Relaxed structures: Cd2SSe

One point defect at a time was put into Cd2SSe: Cd vacancy (site 2 of 8); H interstitial. The perfect cell has 48 atoms. Its lattice was held, and the atoms relaxed.

Cd2SSe (R3m), relaxed in r2SCAN:
{"group": "R3m", "cell": {"a": 4.244, "c": 83.294}, "sites": [["Cd", "3a", 0, 0, 0.1258], ["Cd", "3a", 0, 0, 0.2491], ["Cd", "3a", 0, 0, 0.3758], ["Cd", "3a", 0, 0, 0.4992], ["Cd", "3a", 0, 0, 0.6258], ["Cd", "3a", 0, 0, 0.7525], ["Cd", "3a", 0, 0, 0.8725], ["Cd", "3a", 0, 0, 0.9991], ["S", "3a", 0, 0, 0.0952], ["S", "3a", 0, 0, 0.4686], ["S", "3a", 0, 0, 0.8419], ["S", "3a", 0, 0, 0.9686], ["Se", "3a", 0, 0, 0.2173], ["Se", "3a", 0, 0, 0.344], ["Se", "3a", 0, 0, 0.594], ["Se", "3a", 0, 0, 0.7206]]}

Cd2SSe (R3m), relaxed in PBEsol:
{"group": "R3m", "cell": {"a": 4.207, "c": 82.568}, "sites": [["Cd", "3a", 0, 0, 0.1259], ["Cd", "3a", 0, 0, 0.2491], ["Cd", "3a", 0, 0, 0.3758], ["Cd", "3a", 0, 0, 0.4992], ["Cd", "3a", 0, 0, 0.6259], ["Cd", "3a", 0, 0, 0.7526], ["Cd", "3a", 0, 0, 0.8724], ["Cd", "3a", 0, 0, 0.9991], ["S", "3a", 0, 0, 0.0953], ["S", "3a", 0, 0, 0.4686], ["S", "3a", 0, 0, 0.8419], ["S", "3a", 0, 0, 0.9686], ["Se", "3a", 0, 0, 0.2173], ["Se", "3a", 0, 0, 0.344], ["Se", "3a", 0, 0, 0.594], ["Se", "3a", 0, 0, 0.7207]]}

A neutral Cd vacancy (site 2 of 8) in Cd2SSe (R3m), 48-atom cell, spin-polarized, relaxed in r2SCAN:
47
Lattice="-6.3667 -3.6758 0 -6.3667 3.6758 0 2.1222 -1.2253 -27.7645" pbc="T T T"
Cd -6.363 -1.225 -27.547
Cd -2.116 -1.229 -27.546
Cd -4.243 2.448 -27.547
S -10.598 -1.219 -25.074
S -6.366 -1.239 -25.074
S -2.133 -1.219 -25.073
Cd -4.244 -2.451 -24.417
Cd -2.121 1.225 -24.417
Se -6.369 1.226 -21.969
Se -8.491 -2.449 -21.69
Se -4.247 -2.45 -21.69
Cd -0.002 -0.109 -20.837
Cd -8.396 0.056 -20.837
Cd -4.34 0.055 -20.839
Se -8.487 0.005 -18.154
Se -4.253 0.005 -18.155
Se -0.003 -0.004 -18.154
Cd -10.612 -1.223 -17.185
Cd -6.369 -1.226 -17.185
Cd -2.127 -1.222 -17.185
S -10.612 -1.223 -14.63
S -6.369 -1.226 -14.63
S -2.126 -1.223 -14.63
Cd -4.247 -2.449 -13.836
Cd -6.369 1.227 -13.841
Cd -2.125 1.227 -13.836
S -4.246 -2.45 -11.278
S -6.368 1.226 -11.282
S -2.123 1.226 -11.278
Cd -8.489 0.001 -10.485
Cd -4.246 0.001 -10.485
Cd -0.001 0 -10.485
S -8.488 0 -7.928
S -4.244 -0.001 -7.928
S 0 -0.001 -7.928
Cd -6.366 -1.226 -7.131
Cd -2.121 -1.226 -7.129
Cd -4.244 2.45 -7.131
Se -6.364 -1.227 -4.469
Se -2.119 -1.227 -4.466
Se -4.242 2.449 -4.469
Cd -8.486 -2.451 -3.478
Cd -4.243 -2.453 -3.478
Cd -6.363 1.223 -3.478
Se -4.237 -2.45 -0.841
Se -6.367 1.225 -0.841
Se -2.119 1.219 -0.841

A neutral Cd vacancy (site 2 of 8) in Cd2SSe (R3m), 48-atom cell, spin-polarized, relaxed in PBEsol:
47
Lattice="-6.31 -3.6431 0 -6.31 3.6431 0 2.1033 -1.2144 -27.5227" pbc="T T T"
Cd -10.513 -1.216 -27.283
Cd -6.307 -1.217 -27.283
Cd -2.1 -1.216 -27.282
S -6.308 -1.201 -24.83
S -2.091 -1.222 -24.829
S -4.217 2.42 -24.83
Cd -8.411 -2.429 -24.22
Cd -4.205 -2.43 -24.22
Se -6.312 1.215 -21.84
Se -4.209 -2.428 -21.511
Se -2.105 1.216 -21.511
Cd -0.002 -0.119 -20.675
Cd -8.311 0.061 -20.675
Cd -4.312 0.061 -20.677
Se -8.408 0.006 -18.015
Se -4.217 0.006 -18.016
Se -0.003 -0.007 -18.015
Cd -10.515 -1.211 -17.044
Cd -6.312 -1.218 -17.044
Cd -2.11 -1.21 -17.044
S -10.517 -1.212 -14.511
S -6.313 -1.215 -14.511
S -2.108 -1.212 -14.511
Cd -4.209 -2.427 -13.72
Cd -6.312 1.216 -13.727
Cd -2.106 1.216 -13.72
S -4.208 -2.428 -11.182
S -6.311 1.215 -11.187
S -2.105 1.215 -11.182
Cd -8.413 0.001 -10.393
Cd -4.208 0.001 -10.393
Cd -0.001 -0.001 -10.393
S -8.413 0 -7.856
S -4.206 0 -7.856
S 0 -0.001 -7.856
Cd -6.309 -1.215 -7.064
Cd -2.103 -1.215 -7.061
Cd -4.206 2.428 -7.064
Se -6.308 -1.216 -4.422
Se -2.101 -1.216 -4.418
Se -4.204 2.427 -4.422
Cd -8.411 -2.429 -3.432
Cd -4.205 -2.431 -3.432
Cd -6.306 1.212 -3.432
Se -4.199 -2.428 -0.817
Se -6.311 1.215 -0.816
Se -2.1 1.207 -0.817

A neutral H interstitial in Cd2SSe (R3m), 48-atom cell, relaxed in r2SCAN:
49
Lattice="-6.3667 -3.6758 0 -6.3667 3.6758 0 2.1222 -1.2253 -27.7645" pbc="T T T"
Cd -4.258 -4.892 -27.647
Cd -2.137 -1.218 -27.647
H -6.335 -1.244 -26.117
S -10.6 -1.229 -25.119
S -2.113 -1.233 -25.119
S -6.352 -1.234 -24.77
Cd -4.101 -2.533 -24.196
Cd -2.241 1.143 -24.208
Cd -6.355 1.369 -24.208
Se -8.476 -2.456 -21.596
Se -4.233 -2.457 -21.587
Se -6.355 1.217 -21.596
Cd -8.48 -0.005 -20.618
Cd -4.227 -0.001 -20.619
Cd 0.01 -0.014 -20.619
Se -6.36 -3.679 -18.003
Se -8.48 -0.005 -18.003
Se -4.238 -0.004 -18.003
Cd -6.359 -1.23 -17.046
Cd -2.115 -1.23 -17.05
Cd -4.237 2.447 -17.05
S -10.607 -1.226 -14.528
S -6.365 -1.226 -14.525
S -2.119 -1.228 -14.528
Cd -4.243 -2.452 -13.77
Cd -6.362 1.225 -13.77
Cd -2.12 1.222 -13.77
S -4.249 -2.448 -11.229
S -6.367 1.228 -11.228
S -2.124 1.224 -11.228
Cd -8.491 0.001 -10.501
Cd -4.247 0.001 -10.484
Cd -0.002 0.001 -10.484
S -8.497 0.005 -7.949
S -4.251 0.004 -7.928
S -0.007 0.004 -7.928
Cd -10.614 -1.219 -7.217
Cd -6.379 -1.218 -7.219
Cd -2.129 -1.226 -7.217
Se -2.133 -1.268 -4.541
Se -10.579 -1.195 -4.541
Se -6.426 -1.191 -4.544
Cd -4.319 -2.408 -3.651
Cd -2.134 1.162 -3.638
Cd -6.318 1.267 -3.638
Se -4.353 -2.388 -0.962
Se -2.137 1.134 -0.949
Se -6.295 1.283 -0.949
Cd -8.511 0.013 -0.814

A neutral H interstitial in Cd2SSe (R3m), 48-atom cell, relaxed in PBEsol:
49
Lattice="-6.31 -3.6431 0 -6.31 3.6431 0 2.1033 -1.2144 -27.5227" pbc="T T T"
Cd -4.224 -4.845 -27.395
Cd -2.123 -1.205 -27.395
H -6.268 -1.238 -25.923
S -10.503 -1.219 -24.893
S -2.093 -1.224 -24.893
S -6.292 -1.225 -24.555
Cd -4.074 -2.505 -23.99
Cd -2.206 1.138 -24.008
Cd -6.296 1.342 -24.008
Se -8.398 -2.435 -21.414
Se -4.194 -2.436 -21.4
Se -6.297 1.204 -21.414
Cd -8.402 -0.007 -20.443
Cd -4.187 -0.001 -20.445
Cd 0.011 -0.016 -20.445
Se -6.302 -3.647 -17.851
Se -4.199 -0.005 -17.851
Se -8.402 -0.006 -17.849
Cd -6.3 -1.22 -16.898
Cd -2.095 -1.22 -16.902
Cd -4.198 2.424 -16.902
S -10.512 -1.216 -14.401
S -6.307 -1.216 -14.398
S -2.099 -1.218 -14.401
Cd -4.203 -2.431 -13.651
Cd -6.305 1.214 -13.651
Cd -2.1 1.21 -13.651
S -4.211 -2.426 -11.131
S -6.31 1.217 -11.131
S -2.105 1.213 -11.131
Cd -8.416 0.001 -10.408
Cd -4.209 0.001 -10.393
Cd -0.002 0.001 -10.393
S -8.423 0.005 -7.879
S -4.214 0.004 -7.859
S -0.007 0.005 -7.859
Cd -10.52 -1.209 -7.154
Cd -6.323 -1.207 -7.157
Cd -2.11 -1.214 -7.154
Se -2.115 -1.255 -4.501
Se -10.487 -1.184 -4.501
Se -6.373 -1.178 -4.505
Cd -4.282 -2.385 -3.615
Cd -2.117 1.155 -3.595
Cd -6.266 1.256 -3.595
Se -4.328 -2.358 -0.953
Se -2.123 1.123 -0.933
Se -6.24 1.277 -0.933
Cd -8.445 0.018 -0.785
